Relaxed structures: YScInN3

In YScInN3, one N atom in 12 (next to 3 In, 1 Sc and 2 Y) was replaced by C, O or S. All runs used one cell of 24 atoms, in which the atoms and the lattice relaxed.

YScInN3 (P21/m), relaxed in PBE (VASP):
{"group": "P2_1/m", "cell": {"a": 4.742, "b": 4.749, "c": 7.423, "beta": 108.62}, "sites": [["In", "2e", 0.0865, 0.25, 0.673], ["N", "2e", 0.088, 0.75, 0.6761], ["N", "2e", 0.2507, 0.25, 0.0014], ["N", "2e", 0.4104, 0.75, 0.3208], ["Sc", "2e", 0.25, 0.75, 0.9999], ["Y", "2e", 0.4155, 0.25, 0.331]]}

O substituting for N (next to 3 In, 1 Sc and 2 Y) in YScInN3 (P21/m), 1 in 12, relaxed in PBE (VASP):
24
Lattice="0.0473 -6.6917 0.0004 -6.6917 0.0473 0.0004 1.6616 1.6616 -7.1086" pbc="T T T"
Y -4.986 -4.979 -7.078
N -3.314 -3.33 -7.095
Y -1.656 -1.664 -7.078
N -0.008 0.009 -7.095
N 0.011 -3.358 -7.034
In -5.009 -1.639 -7.021
N -3.332 0.037 -7.038
In -1.634 -5.004 -6.914
Sc -3.352 0.017 -4.785
N -4.975 -4.993 -4.724
N -1.639 -5.009 -4.679
Sc -3.326 -3.318 -4.691
Sc 0.03 -3.34 -4.736
N -1.671 -1.653 -4.724
N -5.005 -1.635 -4.706
Sc 0.005 -0.004 -4.691
O -3.346 0.023 -2.577
N 0.025 -3.344 -2.451
Y -1.648 -5.018 -2.38
In -5.046 -4.921 -2.399
N -3.323 -3.321 -2.442
In -1.598 -1.723 -2.399
Y -4.996 -1.626 -2.378
N 0.001 0 -2.443

S substituting for N (next to 3 In, 1 Sc and 2 Y) in YScInN3 (P21/m), 1 in 12, relaxed in PBE (VASP):
24
Lattice="-0.023 -6.7839 0.001 -6.7839 -0.023 0.001 1.7028 1.7028 -7.3053" pbc="T T T"
N 0.023 -3.357 -7.216
N -3.427 -0.046 -7.202
N -3.403 -3.41 -7.062
In -5.103 -1.723 -7.071
N -0.006 0.001 -7.063
In -1.706 -5.086 -7.03
Sc 0 -3.381 -4.96
Sc -3.417 -0.037 -5.039
N -5.098 -5.118 -4.927
Sc -3.398 -3.4 -4.888
N -1.714 -1.694 -4.928
Sc 0.004 0.006 -4.889
N -1.703 -5.084 -4.793
N -5.087 -1.707 -4.792
N -0.007 -3.388 -2.7
In -5.195 -5.01 -2.628
In -1.606 -1.792 -2.628
Y -1.579 -4.96 -2.478
N -3.403 -3.403 -2.466
Y -5.223 -1.843 -2.47
N 0 0 -2.467
S -3.39 -0.009 -2.377
Y -0.03 -6.778 -0.002
Y -3.397 -3.41 -0.002
